Relaxed structures: RuCoSi

In RuCoSi, every Ru atom was replaced by Ni or Ir. Each began in the structure of RuCoSi, and the atoms and the lattice relaxed within its symmetry.

RuCoSi (P4/nmm), spin-polarized, relaxed in LDA (GPAW) (doubtful):
{"group": "P4/nmm", "origin": 2, "cell": {"a": 3.492, "c": 5.761}, "sites": [["Co", "2a", 0.25, 0.75, 0], ["Ru", "2c", 0.25, 0.25, 0.6592], ["Si", "2c", 0.25, 0.25, 0.2556]]}

RuCoSi (P4/nmm), spin-polarized, relaxed in r2SCAN (VASP) (doubtful):
{"group": "P4/nmm", "origin": 2, "cell": {"a": 3.52, "c": 5.89}, "sites": [["Co", "2a", 0.25, 0.75, 0], ["Ru", "2c", 0.25, 0.25, 0.6581], ["Si", "2c", 0.25, 0.25, 0.2577]]}

RuCoSi (P4/nmm), spin-polarized, relaxed in mBEEF (VASP) (doubtful):
{"group": "P4/nmm", "origin": 2, "cell": {"a": 3.491, "c": 5.803}, "sites": [["Co", "2a", 0.25, 0.75, 0], ["Ru", "2c", 0.25, 0.25, 0.6552], ["Si", "2c", 0.25, 0.25, 0.2513]]}

NiCoSi (P4/nmm), spin-polarized, relaxed in PBEsol (VASP):
{"group": "P4/nmm", "origin": 2, "cell": {"a": 3.4, "c": 5.789}, "sites": [["Co", "2a", 0.25, 0.75, 0], ["Ni", "2c", 0.25, 0.25, 0.6419], ["Si", "2c", 0.25, 0.25, 0.2564]]}

NiCoSi (P4/nmm), spin-polarized, relaxed in r2SCAN (VASP) (doubtful):
{"group": "P4/nmm", "origin": 2, "cell": {"a": 3.391, "c": 5.887}, "sites": [["Co", "2a", 0.25, 0.75, 0], ["Ni", "2c", 0.25, 0.25, 0.6393], ["Si", "2c", 0.25, 0.25, 0.2613]]}

NiCoSi (P4/nmm), spin-polarized, relaxed in mBEEF (VASP) (doubtful):
{"group": "P4/nmm", "origin": 2, "cell": {"a": 3.362, "c": 5.867}, "sites": [["Co", "2a", 0.25, 0.75, 0], ["Ni", "2c", 0.25, 0.25, 0.6375], ["Si", "2c", 0.25, 0.25, 0.259]]}

IrCoSi (P4/nmm), relaxed in LDA (GPAW):
{"group": "P4/nmm", "origin": 2, "cell": {"a": 3.512, "c": 5.783}, "sites": [["Co", "2a", 0.25, 0.75, 0], ["Ir", "2c", 0.25, 0.25, 0.6519], ["Si", "2c", 0.25, 0.25, 0.2496]]}

IrCoSi (P4/nmm), relaxed in mBEEF (VASP):
{"group": "P4/nmm", "origin": 2, "cell": {"a": 3.498, "c": 5.803}, "sites": [["Co", "2a", 0.25, 0.75, 0], ["Ir", "2c", 0.25, 0.25, 0.651], ["Si", "2c", 0.25, 0.25, 0.25]]}

NiCoSi (P4/nmm), held on the lattice of RuCoSi, spin-polarized, relaxed in PBEsol (VASP):
{"group": "P4/nmm", "origin": 2, "cell": {"a": 3.509, "c": 5.806}, "sites": [["Co", "2a", 0.25, 0.75, 0], ["Ni", "2c", 0.25, 0.25, 0.6456], ["Si", "2c", 0.25, 0.25, 0.2529]]}

NiCoSi (P4/nmm), held on the lattice of RuCoSi, spin-polarized, relaxed in r2SCAN (VASP) (doubtful):
{"group": "P4/nmm", "origin": 2, "cell": {"a": 3.52, "c": 5.889}, "sites": [["Co", "2a", 0.25, 0.75, 0], ["Ni", "2c", 0.25, 0.25, 0.6433], ["Si", "2c", 0.25, 0.25, 0.2583]]}

NiCoSi (P4/nmm), held on the lattice of RuCoSi, spin-polarized, relaxed in mBEEF (VASP) (doubtful):
{"group": "P4/nmm", "origin": 2, "cell": {"a": 3.491, "c": 5.803}, "sites": [["Co", "2a", 0.25, 0.75, 0], ["Ni", "2c", 0.25, 0.25, 0.647], ["Si", "2c", 0.25, 0.25, 0.2568]]}
